Cubic LiMgHgAs from first principles

LiMgHgAs was derived from LiMgHgBi (F-43m) by replacing Bi by As.

Structure relaxed by HSE06 in the program VASP. Also run on that structure: RPA@r2SCAN (VASP). Relaxed separately: r2SCAN (VASP) and the machine-learned potential PET-OMat-S.

Computing times, on virtual CPUs of a shared Intel Xeon server
Method | k-points | One run
HSE06 (VASP) | 5×5×5 | not given
r2SCAN (VASP) | 8×8×8 | not given
r2SCAN+D3(BJ) (GPAW) | 8×8×8 | 87 s on 2 CPUs
SCAN+rVV10 (VASP) | 8×8×8 | not given
RPA@r2SCAN (VASP) | n/a | not given
PET-OMat-S | n/a | under 1 s on 1 CPU
One run is the wall time to compute the 4-atom cell from scratch, at fixed geometry with those k-points, plus any analysis of its bands, orbitals and charges, which differs between methods. Semilocal runs correct the energies, forces and stresses of HSE06 (VASP) for a coarse k-mesh, and a single run's time leaves them out. The RPA's time for a cell covers about twenty starts of its program, on the primitive cell and several k-meshes, which count as one run.

Spin-orbit coupling is left out of the properties listed below, though the crystal holds Hg. The RPA's numerical error is about 5 meV per atom in a crystal with a clear gap and 15 in one without, or at times three times that, so it doesn't resolve smaller differences.

The crystal is cubic (F-43m). Its primitive cell in fractional coordinates:
a, b, c = 4.773, 4.773, 4.773 Å; α, β, γ = 60°, 60°, 60°
Li 0 0 0
Mg 0.5 0.5 0.5
Hg 0.75 0.75 0.75
As 0.25 0.25 0.25

Property | Method and value
Band gap (eV) | HSE06 gives 0.22, r2SCAN gives 0.30
Formation energy (eV/atom) | HSE06 gives −0.419, r2SCAN gives −0.437, RPA@r2SCAN gives −0.407, PET-OMat-S gives −0.404
Volume per atom (Å³) | HSE06 gives 19.23, r2SCAN gives 19.08, PET-OMat-S gives 19.67
Bulk modulus (GPa) | PET-OMat-S gives 48
Harmonic-mean hole mass (m_e) | r2SCAN gives 0.08
Shear modulus (GPa) | PET-OMat-S gives 12

The HSE06 gap is so narrow that the bands may be crossed or inverted. Local-orbital WC in the program SIESTA disagrees on the formation energy, giving −0.578 eV/atom.

At 0 K, PBEsol in the program VASP finds no imaginary vibration at the zone centre.